Relaxed structures: FeCu4Al5

In FeCu4Al5, one Fe atom in 4 was replaced by Co, Ni or Ru. All runs used one cell of 40 atoms, in which the atoms and the lattice relaxed.

FeCu4Al5 (P4/mmm), relaxed in PBEsol:
{"group": "P4/mmm", "cell": {"a": 2.919, "c": 14.735}, "sites": [["Al", "1b", 0, 0, 0.5], ["Al", "2g", 0, 0, 0.089], ["Al", "2g", 0, 0, 0.2944], ["Cu", "2h", 0.5, 0.5, 0.1932], ["Cu", "2h", 0.5, 0.5, 0.3991], ["Fe", "1c", 0.5, 0.5, 0]]}

Co substituting for Fe in FeCu4Al5 (P4/mmm), 1 in 4, relaxed in PBEsol:
{"group": "I4/mmm", "cell": {"a": 5.78, "c": 30.056}, "sites": [["Al", "8f", 0.25, 0.25, 0.25], ["Al", "16m", 0.2491, 0.2491, 0.0445], ["Al", "16m", 0.25, 0.25, 0.3533], ["Co", "2b", 0, 0, 0.5], ["Cu", "4e", 0, 0, 0.0966], ["Cu", "4e", 0, 0, 0.1988], ["Cu", "4e", 0, 0, 0.3014], ["Cu", "4e", 0, 0, 0.4035], ["Cu", "8g", 0, 0.5, 0.0961], ["Cu", "8g", 0, 0.5, 0.1988], ["Fe", "2a", 0, 0, 0], ["Fe", "4c", 0, 0.5, 0]]}

Ni substituting for Fe in FeCu4Al5 (P4/mmm), 1 in 4, relaxed in PBEsol:
{"group": "I4/mmm", "cell": {"a": 5.775, "c": 30.18}, "sites": [["Al", "8f", 0.25, 0.25, 0.25], ["Al", "16m", 0.2481, 0.2481, 0.4552], ["Al", "16m", 0.2497, 0.2497, 0.3531], ["Cu", "4e", 0, 0, 0.0972], ["Cu", "4e", 0, 0, 0.1983], ["Cu", "4e", 0, 0, 0.3013], ["Cu", "4e", 0, 0, 0.403], ["Cu", "8g", 0, 0.5, 0.0958], ["Cu", "8g", 0, 0.5, 0.199], ["Fe", "2b", 0, 0, 0.5], ["Fe", "4c", 0, 0.5, 0], ["Ni", "2a", 0, 0, 0]]}

Ru substituting for Fe in FeCu4Al5 (P4/mmm), 1 in 4, relaxed in PBEsol:
{"group": "I4/mmm", "cell": {"a": 5.894, "c": 29.17}, "sites": [["Al", "8f", 0.25, 0.25, 0.25], ["Al", "16m", 0.2453, 0.2453, 0.0455], ["Al", "16m", 0.249, 0.249, 0.3521], ["Cu", "4e", 0, 0, 0.0984], ["Cu", "4e", 0, 0, 0.1999], ["Cu", "4e", 0, 0, 0.2996], ["Cu", "4e", 0, 0, 0.4028], ["Cu", "8g", 0, 0.5, 0.0974], ["Cu", "8g", 0, 0.5, 0.2001], ["Fe", "2a", 0, 0, 0], ["Fe", "4c", 0, 0.5, 0], ["Ru", "2b", 0, 0, 0.5]]}
